Relaxed structures: MgTe

Biaxial strain was applied to MgTe in the (10-10) plane. Positive strain is tensile. The atoms and the rest of the lattice relaxed, so that the only stress is the imposed one.

MgTe (P63mc), +1.5% biaxial strain in the (10-10) plane, relaxed in PBEsol (VASP):
{"group": "Cmc2_1", "cell": {"a": 4.631, "b": 7.775, "c": 7.525}, "sites": [["Mg", "4a", 0, 0.3342, 0.4981], ["Te", "4a", 0, 0.3281, 0.8719]]}

MgTe (P63mc), +3% biaxial strain in the (10-10) plane, relaxed in PBEsol (VASP):
{"group": "Cmc2_1", "cell": {"a": 4.699, "b": 7.653, "c": 7.636}, "sites": [["Mg", "4a", 0, 0.3345, 0.0006], ["Te", "4a", 0, 0.3233, 0.6294]]}

MgTe (P63mc), +4.5% biaxial strain in the (10-10) plane, relaxed in PBEsol (VASP):
{"group": "Cmc2_1", "cell": {"a": 4.768, "b": 7.536, "c": 7.747}, "sites": [["Mg", "4a", 0, 0.3344, 0.5005], ["Te", "4a", 0, 0.319, 0.8695]]}

MgTe (P63mc), +4.5% biaxial strain in the (10-10) plane, other dimensions held, relaxed in PBEsol (VASP):
{"group": "Cmc2_1", "cell": {"a": 4.768, "b": 7.902, "c": 7.747}, "sites": [["Mg", "4a", 0, 0.3337, 0.4983], ["Te", "4a", 0, 0.3276, 0.8717]]}
